Trigonal ScGa3B4O12 from first principles

This crystal was built from YGa3B4O12 (R32) by replacing Y by Sc.

PBE: plane-wave DFT (VASP), gave the structure
HSE06: hybrid DFT (VASP), at the PBE geometry
MACE-MPA-0: machine-learned potential, relaxed for itself

Computing times, on virtual CPUs of a shared server
Method | k-points | One run
PBE (VASP) | 4×4×4 | 1.9 min on 6 CPUs
HSE06 (VASP) | 2×2×2 | 11 min on 2 CPUs
MACE-MPA-0 | n/a | 1.2 s on 1 CPU
One run is the wall time to compute the 20-atom cell from scratch, at fixed geometry with those k-points, plus any analysis of its bands, orbitals and charges, which differs between methods.

The crystal is trigonal, R32 (No. 155, hexagonal axes), with a = 9.478 Å, c = 7.455 Å. Its sites are B 9d (0, 0.4511, 0), 3a (0, 0, 0); O 18f (0.2055, 0.0235, 0.323), 9d (0, 0.8547, 0), 9d (0, 0.5955, 0); Ga 9e (0, 0.5484, 1/2); Sc 3b (0, 0, 1/2). Sc has 6 O at 2.27 Å; Ga has 6 O at 1.98 to 2.00 Å; B has 3 O at 1.37 to 1.39 Å.

At 0 K, MACE-MPA-0 finds no imaginary vibration at the zone centre.

Band gap (eV): PBE gives 3.61, HSE06 gives 5.60
Formation energy (eV/atom): PBE gives −2.308, MACE-MPA-0 gives −2.473
Volume per atom (Å³): PBE gives 9.67, MACE-MPA-0 gives 9.64
Bulk modulus (GPa): MACE-MPA-0 gives 173

In PBE the gap is nearly direct; the valence edge is mainly O p; the conduction edge is mainly Sc d.